Trigonal NbZrCrN3 from first principles

This crystal was modelled from HfZrCrN3 (P3m1; itself made from HfN by substitution) by replacing Hf by Nb.

Method
PBE: plane-wave DFT, gave the structure
MACE-MPA-0: machine-learned potential, relaxed for itself

Computing times, on virtual CPUs of a shared Intel Xeon (Granite Rapids) server
Method | k-points | One run
PBE | 12×12×2 | 80 s on 2 CPUs
HSE06 | 7×7×1 | 2.2 min on 4 CPUs
MACE-MPA-0 | n/a | under 1 s on 1 CPU
One run is the wall time to compute the 12-atom cell from scratch, at fixed geometry with those k-points, plus any analysis of its bands, orbitals and charges, which differs between methods.

The density of states is a broadened average over interpolated bands, and can be 20% or more from the value at the Fermi level itself. Bulk NbZrCrN3 was computed with one antiparallel order, which can lower its symmetry. At its relaxed geometry under PBE, the parallel order ends within 15 meV per magnetic atom, so the true order is left open.

Structure
The crystal is trigonal (P3m1). Its primitive cell in extended XYZ format, in Å:
12
Lattice="1.567 2.7141 0 -3.134 0 0 0 0 14.8914" pbc="T T T"
N 0 1.809 6.072
N 0 0 3.887
N -1.567 0.905 1.195
N 0 1.809 13.517
N 0 0 11.333
N -1.567 0.905 8.64
Cr -1.567 0.905 4.989
Cr -1.567 0.905 12.434
Zr 0 1.809 2.527
Zr 0 1.809 9.973
Nb 0 0 14.837
Nb 0 0 7.391

Stability
At 0 K, MACE-MPA-0 finds it unstable, with imaginary vibration in a supercell of 48 atoms (down to 32i cm⁻¹).

Properties
Property | PBE | MACE-MPA-0
Formation energy (eV/atom) | −1.008 | −1.025
Volume per atom (Å³) | 10.56 | 10.47
Bulk modulus (GPa) | n/a | 257
Density of states within 0.4 eV of E_F (states/eV per atom) | 0.39 | n/a

It has no band gap in PBE, and the states at the Fermi level are mainly Nb d and Cr d.